Relaxed structures: Zn4S2SeTe

In Zn4S2SeTe, every Zn atom was replaced by Cd or Hg. Each began in the structure of Zn4S2SeTe, and the atoms and the lattice relaxed within its symmetry.

Zn4S2SeTe (P3m1), relaxed in r2SCAN (our DFT code):
{"group": "P3m1", "cell": {"a": 3.988, "c": 13.07}, "sites": [["S", "1a", 0, 0, 0.1831], ["S", "1c", "2/3", "1/3", 0.9514], ["Se", "1b", "1/3", "2/3", 0.4243], ["Te", "1a", 0, 0, 0.6893], ["Zn", "1a", 0, 0, 0.004], ["Zn", "1a", 0, 0, 0.4882], ["Zn", "1b", "1/3", "2/3", 0.2359], ["Zn", "1c", "2/3", "1/3", 0.7738]]}

Zn4S2SeTe (P3m1), relaxed in BEEF-vdW (VASP):
{"group": "P3m1", "cell": {"a": 4.057, "c": 13.307}, "sites": [["S", "1a", 0, 0, 0.1827], ["S", "1c", "2/3", "1/3", 0.9512], ["Se", "1b", "1/3", "2/3", 0.4242], ["Te", "1a", 0, 0, 0.6894], ["Zn", "1a", 0, 0, 0.0043], ["Zn", "1a", 0, 0, 0.4886], ["Zn", "1b", "1/3", "2/3", 0.2359], ["Zn", "1c", "2/3", "1/3", 0.7737]]}

Zn4S2SeTe (P3m1), relaxed in revTPSS (VASP):
{"group": "P3m1", "cell": {"a": 3.984, "c": 13.042}, "sites": [["S", "1a", 0, 0, 0.1833], ["S", "1c", "2/3", "1/3", 0.9516], ["Se", "1b", "1/3", "2/3", 0.4245], ["Te", "1a", 0, 0, 0.689], ["Zn", "1a", 0, 0, 0.0036], ["Zn", "1a", 0, 0, 0.4885], ["Zn", "1b", "1/3", "2/3", 0.2359], ["Zn", "1c", "2/3", "1/3", 0.7734]]}

Zn4S2SeTe (P3m1), relaxed in HSE06 (VASP):
{"group": "P3m1", "cell": {"a": 4.012, "c": 13.149}, "sites": [["S", "1a", 0, 0, 0.1831], ["S", "1c", "2/3", "1/3", 0.9513], ["Se", "1b", "1/3", "2/3", 0.4245], ["Te", "1a", 0, 0, 0.6893], ["Zn", "1a", 0, 0, 0.004], ["Zn", "1a", 0, 0, 0.4882], ["Zn", "1b", "1/3", "2/3", 0.2362], ["Zn", "1c", "2/3", "1/3", 0.7735]]}

Cd4S2SeTe (P3m1), relaxed in r2SCAN (our DFT code):
{"group": "P3m1", "cell": {"a": 4.32, "c": 14.124}, "sites": [["Cd", "1a", 0, 0, 0.0035], ["Cd", "1a", 0, 0, 0.4882], ["Cd", "1b", "1/3", "2/3", 0.236], ["Cd", "1c", "2/3", "1/3", 0.7729], ["S", "1a", 0, 0, 0.1843], ["S", "1c", "2/3", "1/3", 0.9524], ["Se", "1b", "1/3", "2/3", 0.4245], ["Te", "1a", 0, 0, 0.6882]]}

Cd4S2SeTe (P3m1), relaxed in PBEsol (our DFT code):
{"group": "P3m1", "cell": {"a": 4.275, "c": 14.028}, "sites": [["Cd", "1a", 0, 0, 0.0038], ["Cd", "1a", 0, 0, 0.4881], ["Cd", "1b", "1/3", "2/3", 0.2357], ["Cd", "1c", "2/3", "1/3", 0.7737], ["S", "1a", 0, 0, 0.1842], ["S", "1c", "2/3", "1/3", 0.9524], ["Se", "1b", "1/3", "2/3", 0.4242], ["Te", "1a", 0, 0, 0.6878]]}

Cd4S2SeTe (P3m1), relaxed in BEEF-vdW (VASP):
{"group": "P3m1", "cell": {"a": 4.393, "c": 14.415}, "sites": [["Cd", "1a", 0, 0, 0.004], ["Cd", "1a", 0, 0, 0.4884], ["Cd", "1b", "1/3", "2/3", 0.2358], ["Cd", "1c", "2/3", "1/3", 0.7733], ["S", "1a", 0, 0, 0.1839], ["S", "1c", "2/3", "1/3", 0.952], ["Se", "1b", "1/3", "2/3", 0.4243], ["Te", "1a", 0, 0, 0.6884]]}

Cd4S2SeTe (P3m1), relaxed in revTPSS (VASP):
{"group": "P3m1", "cell": {"a": 4.337, "c": 14.155}, "sites": [["Cd", "1a", 0, 0, 0.0031], ["Cd", "1a", 0, 0, 0.4887], ["Cd", "1b", "1/3", "2/3", 0.2364], ["Cd", "1c", "2/3", "1/3", 0.772], ["S", "1a", 0, 0, 0.1845], ["S", "1c", "2/3", "1/3", 0.9521], ["Se", "1b", "1/3", "2/3", 0.4251], ["Te", "1a", 0, 0, 0.6883]]}

Cd4S2SeTe (P3m1), relaxed in HSE06 (VASP):
{"group": "P3m1", "cell": {"a": 4.326, "c": 14.158}, "sites": [["Cd", "1a", 0, 0, 0.0036], ["Cd", "1a", 0, 0, 0.4885], ["Cd", "1b", "1/3", "2/3", 0.2366], ["Cd", "1c", "2/3", "1/3", 0.7722], ["S", "1a", 0, 0, 0.1842], ["S", "1c", "2/3", "1/3", 0.9517], ["Se", "1b", "1/3", "2/3", 0.4249], ["Te", "1a", 0, 0, 0.6883]]}

Hg4S2SeTe (P3m1), relaxed in r2SCAN (our DFT code):
{"group": "P3m1", "cell": {"a": 4.346, "c": 14.261}, "sites": [["Hg", "1a", 0, 0, 0.0036], ["Hg", "1a", 0, 0, 0.4901], ["Hg", "1b", "1/3", "2/3", 0.2361], ["Hg", "1c", "2/3", "1/3", 0.7726], ["S", "1a", 0, 0, 0.1841], ["S", "1c", "2/3", "1/3", 0.951], ["Se", "1b", "1/3", "2/3", 0.4246], ["Te", "1a", 0, 0, 0.688]]}

Hg4S2SeTe (P3m1), relaxed in PBEsol (our DFT code):
{"group": "P3m1", "cell": {"a": 4.303, "c": 14.162}, "sites": [["Hg", "1a", 0, 0, 0.0036], ["Hg", "1a", 0, 0, 0.4897], ["Hg", "1b", "1/3", "2/3", 0.2356], ["Hg", "1c", "2/3", "1/3", 0.7736], ["S", "1a", 0, 0, 0.1841], ["S", "1c", "2/3", "1/3", 0.9514], ["Se", "1b", "1/3", "2/3", 0.4244], ["Te", "1a", 0, 0, 0.6877]]}
